CoCuSi4 (R-3m)

The starting structure is that of NiSi2 (Fm-3m), with Ni replaced by equal parts of Co and Cu in one ordered arrangement.

Method
VASP relaxed the cell in PBE, with PBE PAW potentials (Si, Co, Cu), a 500 eV cutoff, Gaussian smearing of 0.1 eV. A copy was also relaxed with the machine-learned potential SevenNet-0, r2SCAN (our DFT code) and PBEsol (our DFT code).

Computing times, on virtual CPUs of a shared Intel Xeon (Granite Rapids) server
Method | k-points | One run
PBE (VASP) | 11×11×11 | not given
PBEsol (our DFT code) | 11×11×11 | 18 s on 1 CPU
r2SCAN (our DFT code) | 11×11×11 | 1.8 min on 1 CPU
SevenNet-0 | n/a | under 1 s on 1 CPU
One run is the wall time to compute the 6-atom cell from scratch, at fixed geometry with those k-points, plus any analysis of its bands, orbitals and charges, which differs between methods.

The density of states is a broadened average over interpolated bands, and can be 20% or more from the value at the Fermi level itself. The properties listed below are for a state with no moment on Co.

Structure
The crystal is trigonal (R-3m). Its primitive cell in POSCAR format:
CoCuSi4
1.0
1.9408 1.1205 6.338
-1.9408 1.1205 6.338
0 -2.2411 6.338
Si Co Cu
4 1 1
Direct
0.3702 0.3702 0.3702
0.1204 0.1204 0.1204
0.8796 0.8796 0.8796
0.6298 0.6298 0.6298
0 0 0
0.5 0.5 0.5

Properties
Formation energy (eV/atom): PBE gives −0.153, SevenNet-0 gives −0.218, r2SCAN gives −0.114, PBEsol gives −0.258
Volume per atom (Å³): PBE gives 13.78, SevenNet-0 gives 13.73, r2SCAN gives 13.34, PBEsol gives 13.34
Bulk modulus (GPa): SevenNet-0 gives 139
Density of states at E_F (states/eV per atom): PBE gives 0.28, r2SCAN gives 0.24, PBEsol gives 0.26

It has no band gap in PBE.

Stability
At 0 K, SevenNet-0 finds no imaginary vibration in a supercell of 48 atoms.